Relaxed structures: Ta3B2

The amount of Cu in Ta3B2 was varied, by putting it in place of one Ta atom (12-fold site) in cells of 20 and 10 atoms. In each cell the atoms and the lattice relaxed.

Cu substituting for Ta (12-fold site) in Ta3B2 (P4/mbm), 8.33% Cu, relaxed in r2SCAN (our DFT code):
{"group": "I4/m", "cell": {"a": 8.671, "c": 6.55}, "sites": [["B", "8h", 0.1423, 0.7497, 0.5], ["B", "8h", 0.1444, 0.7445, 0], ["Cu", "2a", 0, 0, 0], ["Ta", "2b", 0, 0, 0.5], ["Ta", "4c", 0, 0.5, 0], ["Ta", "16i", 0.072, 0.248, 0.2481]]}

Cu substituting for Ta (12-fold site) in Ta3B2 (P4/mbm), 8.33% Cu, relaxed in PBEsol (our DFT code):
{"group": "I4/m", "cell": {"a": 8.632, "c": 6.516}, "sites": [["B", "8h", 0.1424, 0.7494, 0.5], ["B", "8h", 0.144, 0.745, 0], ["Cu", "2a", 0, 0, 0], ["Ta", "2b", 0, 0, 0.5], ["Ta", "4c", 0, 0.5, 0], ["Ta", "16i", 0.0718, 0.2479, 0.2483]]}

Cu substituting for Ta (12-fold site) in Ta3B2 (P4/mbm), 8.33% Cu, relaxed in BEEF-vdW (VASP):
{"group": "I4/m", "cell": {"a": 8.711, "c": 6.582}, "sites": [["B", "8h", 0.1421, 0.2502, 0.5], ["B", "8h", 0.1446, 0.2559, 0], ["Cu", "2a", 0, 0, 0], ["Ta", "2b", 0, 0, 0.5], ["Ta", "4c", 0, 0.5, 0], ["Ta", "16i", 0.0722, 0.7521, 0.248]]}

Cu substituting for Ta (12-fold site) in Ta3B2 (P4/mbm), 8.33% Cu, relaxed in r2SCAN+SOC (our DFT code):
{"group": "I4/m", "cell": {"a": 8.667, "c": 6.549}, "sites": [["B", "8h", 0.142, 0.2502, 0.5], ["B", "8h", 0.1444, 0.2556, 0], ["Cu", "2a", 0, 0, 0], ["Ta", "2b", 0, 0, 0.5], ["Ta", "4c", 0, 0.5, 0], ["Ta", "16i", 0.0721, 0.7521, 0.2479]]}

Cu substituting for Ta (12-fold site) in Ta3B2 (P4/mbm), 8.33% Cu, relaxed in HSE06 (our DFT code):
{"group": "I4/m", "cell": {"a": 8.667, "c": 6.552}, "sites": [["B", "8h", 0.1416, 0.7502, 0.5], ["B", "8h", 0.1451, 0.7435, 0], ["Cu", "2a", 0, 0, 0], ["Ta", "2b", 0, 0, 0.5], ["Ta", "4c", 0, 0.5, 0], ["Ta", "16i", 0.0724, 0.248, 0.2479]]}

Cu substituting for Ta (12-fold site) in Ta3B2 (P4/mbm), 16.7% Cu, relaxed in r2SCAN (our DFT code):
{"group": "P4/m", "cell": {"a": 6.04, "c": 3.286}, "sites": [["B", "4j", 0.1115, 0.3993, 0], ["Cu", "1a", 0, 0, 0], ["Ta", "1c", 0.5, 0.5, 0], ["Ta", "4k", 0.1719, 0.6846, 0.5]]}

Cu substituting for Ta (12-fold site) in Ta3B2 (P4/mbm), 16.7% Cu, relaxed in PBEsol (our DFT code):
{"group": "P4/m", "cell": {"a": 6.015, "c": 3.27}, "sites": [["B", "4j", 0.1115, 0.3989, 0], ["Cu", "1a", 0, 0, 0], ["Ta", "1c", 0.5, 0.5, 0], ["Ta", "4k", 0.1721, 0.6847, 0.5]]}

Cu substituting for Ta (12-fold site) in Ta3B2 (P4/mbm), 16.7% Cu, relaxed in BEEF-vdW (VASP):
{"group": "P4/m", "cell": {"a": 6.073, "c": 3.3}, "sites": [["B", "4j", 0.1116, 0.3999, 0], ["Cu", "1a", 0, 0, 0], ["Ta", "1c", 0.5, 0.5, 0], ["Ta", "4k", 0.172, 0.6844, 0.5]]}

Cu substituting for Ta (12-fold site) in Ta3B2 (P4/mbm), 16.7% Cu, relaxed in r2SCAN+SOC (our DFT code):
{"group": "P4/m", "cell": {"a": 6.038, "c": 3.284}, "sites": [["B", "4j", 0.1116, 0.3993, 0], ["Cu", "1a", 0, 0, 0], ["Ta", "1c", 0.5, 0.5, 0], ["Ta", "4k", 0.1718, 0.6846, 0.5]]}

Cu substituting for Ta (12-fold site) in Ta3B2 (P4/mbm), 16.7% Cu, relaxed in HSE06 (our DFT code):
{"group": "P4/m", "cell": {"a": 6.04, "c": 3.283}, "sites": [["B", "4j", 0.1119, 0.4001, 0], ["Cu", "1a", 0, 0, 0], ["Ta", "1c", 0.5, 0.5, 0], ["Ta", "4k", 0.1717, 0.6841, 0.5]]}
